Computed properties of MnCo2Al2Ga2 (P4mm)

MnCo2Al2Ga2 was derived from MnCo2Ga4 (P4/mmm) by making a 1 + 1 superlattice of Ga and Al (001) planes (on the ordered crystal's own axes).

We optimised the atoms and lattice with plane-wave PBEsol in VASP, keeping the symmetry. For comparison we relaxed it with the machine-learned potential PET-OMat-S.

Computing times, on virtual CPUs of a shared AMD EPYC server
Method | k-points | One run
PBEsol (VASP) | 10×10×7 | not given
MVS (VASP) | 10×10×7 | not given
PET-OMat-S | n/a | under 1 s on 1 CPU
PBEsol+DMFT (w2dynamics) | 10×10×6 | 16 min on 8 CPUs
One run is the wall time to compute the 7-atom cell from scratch, at fixed geometry with those k-points, plus any analysis of its bands, orbitals and charges, which differs between methods. DMFT's k-points and times are for primitive cells, which can have fewer atoms, and one run covers its bands and all the iterations of its loop.

The formation energy's elemental references include antiferromagnetic fcc Mn. The anisotropy is the energy with the spins across an axis, as a mean over such directions, less that with them along it. Here that axis is the crystal's main axis of symmetry. It is the spin-orbit part alone, with no dipolar or shape energy, for a perfectly ordered crystal at 0 K, from the magnetic force theorem on a finer k-mesh than the one listed (in the first method, 16×16×11). In tests on 17 metals, PBEsol gave the measured sign for 16, but came within a factor of two for only 10. Bulk MnCo2Al2Ga2 (1 + 1 superlattice) was computed with parallel spins. At its relaxed geometry under PBEsol, one antiparallel start ends about 35 meV per magnetic atom higher, and no other order was tried. The k-mesh alone can make changes of about 3% in the density of states, so its trend here is hardly resolved.

The crystal is tetragonal (P4mm). Its primitive cell in fractional coordinates:
a, b, c = 3.986, 3.986, 5.692 Å; α, β, γ = 90°, 90°, 90°
Mn 0 0 0.9964
Co 0 0 0.5027
Co 0.5 0.5 0.0015
Al 0 0.5 0.2637
Al 0.5 0 0.2637
Ga 0 0.5 0.736
Ga 0.5 0 0.736

Method | Formation energy (eV/atom) | Spin moment per atom (μB) | Volume per atom (Å³) | Magnetocrystalline anisotropy (positive for an easy axis), in meV/atom
PBEsol | −0.353 | 0.21 | 12.92 | 0.015
PET-OMat-S | −0.339 | n/a | 13.43 | n/a

It has no band gap in PBEsol, and the states at the Fermi level are mainly Mn d and Co d. MVS in the program VASP disagrees on the spin moment per atom, giving 0.45 μB. r2SCAN in the program GPAW has no result, as it didn't converge within the allowed steps. Dynamical mean-field theory (PBEsol+DMFT in w2dynamics; U = 7.3 eV and J = 0.88 eV on Co d; U = 6 eV and J = 0.76 eV on Mn d) describes the paramagnet at 600 K. Such results depend on U and J. The paramagnet is a metal whose quasiparticles are damped, so its mass enhancement is rough. It has a mass enhancement of 2.6 and unscreened d moments of up to 1.5 μB.

At 0 K, PET-OMat-S finds a vibration that is very soft or unstable.